Relaxed structures: InVO4

The amount of P in InVO4 was varied, by putting it in place of one O atom (2-fold site) in cells of 48, 24 and 12 atoms. In each cell the atoms and the lattice relaxed.

InVO4 (P2/c), relaxed in HISS:
{"group": "P2/c", "cell": {"a": 4.696, "b": 5.588, "c": 4.899, "beta": 92.19}, "sites": [["In", "2e", 0, 0.2029, 0.75], ["O", "4g", 0.2531, 0.1261, 0.1116], ["O", "4g", 0.2904, 0.4017, 0.5433], ["V", "2f", 0.5, 0.3184, 0.25]]}

P substituting for O (2-fold site) in InVO4 (P2/c), 3.12% P, spin-polarized, relaxed in r2SCAN (doubtful: the cells may differ in a second way, such as a distortion that only some of them made, so their differences needn't come from the stated change):
48
Lattice="5.0929 6.3109 5.3424 -4.2628 5.2998 -4.9395 -5.3974 -5.9894 4.787" pbc="T T T"
In -4.306 4.109 -3.548
O -5.733 2.981 -2.52
O -3.165 4.777 -1.703
V -1.865 3.876 -0.964
O -5.95 1.889 -0.267
O -1.258 2.173 -0.212
O -0.821 4.974 -0.228
O -0.933 7.955 -0.065
P -8.017 -0.222 0.215
O -3.504 0.596 0.4
O -3.099 3.329 0.428
O -3.172 6.344 0.638
V -2.449 1.648 1.135
V -2.111 7.441 1.33
In -4.882 -1.485 1.437
V -7 1.617 1.362
In -4.629 4.32 1.419
In 0.324 4.72 1.59
O -1.181 0.703 1.94
O -5.778 0.361 1.969
O -0.852 6.508 2.193
O -6.351 -2.633 2.395
O -6.045 3.114 2.452
O -3.282 2.19 2.687
O 1.379 2.392 2.66
O -1.041 3.531 2.706
O 1.89 8.337 2.796
O -3.637 -0.819 3.044
O -3.485 4.816 3.082
O 1.394 5.335 3.339
In -4.76 1.023 3.673
In -0.068 1.274 3.691
V -2.414 -1.778 3.836
V -2.362 3.704 3.804
In 0.415 7.242 3.788
V 2.684 4.326 4.106
O -1.376 -0.612 4.525
O 3.682 5.383 4.836
O -1.46 2.265 4.872
O -1.766 5.125 4.924
O -3.608 -2.244 5.23
O -3.589 3.133 5.174
O 1.426 3.831 5.437
O -3.778 0.533 5.539
V -2.72 1.708 6.162
O -1.422 0.812 7.011
O 1.268 2.758 7.646
In -0.212 1.55 8.594

P substituting for O (2-fold site) in InVO4 (P2/c), 3.12% P, spin-polarized, relaxed in PBEsol (doubtful: the cells may differ in a second way, such as a distortion that only some of them made, so their differences needn't come from the stated change):
48
Lattice="4.9658 6.1838 5.2524 -4.3091 5.3952 -4.9496 -5.2725 -5.9433 4.8037" pbc="T T T"
In -4.331 4.183 -3.558
O -5.826 3.068 -2.656
O -3.25 4.835 -1.693
V -1.919 3.891 -1.048
O -5.968 1.973 -0.333
O -1.285 2.222 -0.273
O -0.872 5.009 -0.314
O -1.028 7.991 -0.127
P -7.885 -0.131 0.281
O -3.507 0.595 0.413
O -3.129 3.335 0.401
O -3.259 6.386 0.625
V -2.448 1.685 1.119
In -4.89 -1.332 1.31
V -6.937 1.802 1.345
In -4.631 4.45 1.295
V -2.199 7.5 1.33
In 0.24 4.701 1.515
O -5.743 0.535 1.914
O -1.157 0.734 1.874
O -0.936 6.497 2.112
O -6.345 -2.478 2.283
O -6.053 3.233 2.345
O 1.384 2.317 2.642
O -1.063 3.476 2.647
O -3.275 2.167 2.689
O 1.735 8.302 2.776
O -3.688 -0.823 3.02
O -3.505 4.787 3.029
O 1.285 5.236 3.287
V -2.447 -1.838 3.723
In -4.759 1 3.71
In -0.097 1.243 3.672
V -2.405 3.648 3.737
In 0.32 7.115 3.745
V 2.624 4.239 4.056
O -1.407 -0.67 4.434
O 3.638 5.331 4.74
O -1.454 2.269 4.845
O -1.751 5.114 4.865
O -3.576 3.12 5.14
O -3.592 -2.306 5.2
O 1.383 3.752 5.415
O -3.719 0.528 5.538
V -2.687 1.73 6.171
O -1.4 0.806 6.987
O 1.226 2.653 7.684
In -0.194 1.376 8.644

P substituting for O (2-fold site) in InVO4 (P2/c), 6.25% P, spin-polarized, relaxed in r2SCAN:
24
Lattice="-4.6533 -0.3896 -5.0577 4.9946 0.4145 -4.9458 -5.3037 -6.453 -0.061" pbc="T T T"
V -2.23 -3.992 -8.805
In 0.125 -1.215 -8.514
O -6.046 -5.658 -8.082
O -1.213 -2.644 -7.617
O -3.365 -3.905 -7.26
O 1.115 -0.723 -6.621
In -4.757 -5.169 -6.412
V -2.645 -2.431 -6.339
O -6.287 -4.137 -5.502
O -1.84 -0.873 -5.277
O 3.484 -0.685 -5.298
O -1.429 -3.629 -5.198
O -3.665 -2.791 -4.928
P -8.338 -6.376 -4.699
O -3.593 -5.365 -4.573
O 1.315 -2.374 -4.649
V -2.585 -4.253 -3.866
In -0.181 -1.203 -3.823
O -6.042 -5.693 -3.237
O -1.54 -2.327 -2.714
O -3.558 -3.698 -2.48
O 1.121 -0.87 -2.111
In -4.978 -4.96 -1.556
V -2.414 -2.165 -1.213

P substituting for O (2-fold site) in InVO4 (P2/c), 6.25% P, spin-polarized, relaxed in PBEsol:
24
Lattice="-4.6825 -0.3418 -5.007 5.0024 0.4533 -4.8815 -5.3194 -6.4419 -0.0164" pbc="T T T"
V -2.203 -3.806 -8.589
In 0.122 -1.064 -8.478
O -6.022 -5.505 -7.996
O -1.218 -2.495 -7.612
O -3.431 -3.85 -7.177
O 1.054 -0.703 -6.502
In -4.794 -5.117 -6.261
V -2.641 -2.391 -6.28
O -6.347 -4.095 -5.376
O 3.456 -0.672 -5.264
O -1.44 -3.567 -5.198
O -1.847 -0.809 -5.219
O -3.655 -2.762 -4.805
O 1.305 -2.373 -4.553
P -8.329 -6.302 -4.541
O -3.576 -5.316 -4.477
V -2.595 -4.159 -3.788
In -0.226 -1.195 -3.764
O -6.052 -5.606 -3.175
O -1.626 -2.349 -2.727
O -3.567 -3.719 -2.353
O 1.073 -0.874 -2.067
In -4.939 -5.044 -1.456
V -2.497 -2.193 -1.202

P substituting for O (2-fold site) in InVO4 (P2/c), 6.25% P, spin-polarized, relaxed in HISS:
24
Lattice="-4.626 -0.4084 -5.0158 4.9623 0.4558 -4.9037 -5.3089 -6.4799 -0.0489" pbc="T T T"
V -2.237 -4.004 -8.735
In 0.12 -1.203 -8.396
O -6.046 -5.669 -8.004
O -1.229 -2.636 -7.542
O -3.332 -3.924 -7.174
O 1.086 -0.696 -6.528
In -4.735 -5.169 -6.372
V -2.667 -2.424 -6.272
O -6.264 -4.176 -5.47
O -1.857 -0.888 -5.246
O 3.415 -0.711 -5.205
O -1.434 -3.615 -5.125
O -3.657 -2.772 -4.891
P -8.364 -6.407 -4.685
O 1.284 -2.367 -4.592
O -3.545 -5.321 -4.545
V -2.57 -4.251 -3.832
In -0.234 -1.219 -3.814
O -6.013 -5.731 -3.223
O -1.546 -2.292 -2.648
O -3.558 -3.688 -2.481
O 1.099 -0.918 -2.104
In -4.976 -4.923 -1.565
V -2.415 -2.186 -1.172

P substituting for O (2-fold site) in InVO4 (P2/c), 12.5% P, spin-polarized, relaxed in r2SCAN:
12
Lattice="-4.8181 -0.3457 -0.111 0.1052 0.0142 -5.1019 -0.4104 -6.125 0.0075" pbc="T T T"
O -3.622 -2.918 -4.851
P -3.408 -5.989 -4.697
V -2.241 -3.86 -3.878
In -0.134 -1.116 -3.831
O -1.186 -5.157 -3.172
O -1.527 -2.442 -2.892
O -3.486 -3.846 -2.407
O -3.976 -1.293 -1.978
In -4.85 -5.174 -1.542
V -2.826 -2.408 -1.366
O -1.532 -3.693 -0.351
O -1.953 -0.844 -0.268

P substituting for O (2-fold site) in InVO4 (P2/c), 12.5% P, spin-polarized, relaxed in PBEsol:
12
Lattice="-4.8486 -0.337 -0.1294 0.0837 0.0312 -5.037 -0.4022 -6.1274 0.0262" pbc="T T T"
O -3.649 -2.888 -4.839
P -3.428 -5.973 -4.607
V -2.246 -3.862 -3.804
In -0.145 -1.107 -3.793
O -1.181 -5.132 -3.112
O -1.56 -2.39 -2.849
O -3.53 -3.826 -2.379
O -4 -1.289 -1.95
In -4.878 -5.172 -1.487
V -2.848 -2.419 -1.363
O -1.543 -3.675 -0.367
O -1.996 -0.866 -0.293

P substituting for O (2-fold site) in InVO4 (P2/c), 12.5% P, spin-polarized, relaxed in HISS:
12
Lattice="-4.7603 -0.3439 -0.07 0.145 0.0383 -5.0767 -0.4074 -6.0788 0.0398" pbc="T T T"
O -3.555 -2.88 -4.791
P -3.346 -5.912 -4.612
V -2.176 -3.83 -3.836
In -0.095 -1.113 -3.807
O -1.151 -5.09 -3.133
O -1.501 -2.414 -2.849
O -3.422 -3.801 -2.369
O -3.911 -1.272 -1.93
In -4.75 -5.091 -1.473
V -2.784 -2.371 -1.334
O -1.529 -3.697 -0.305
O -1.915 -0.835 -0.201
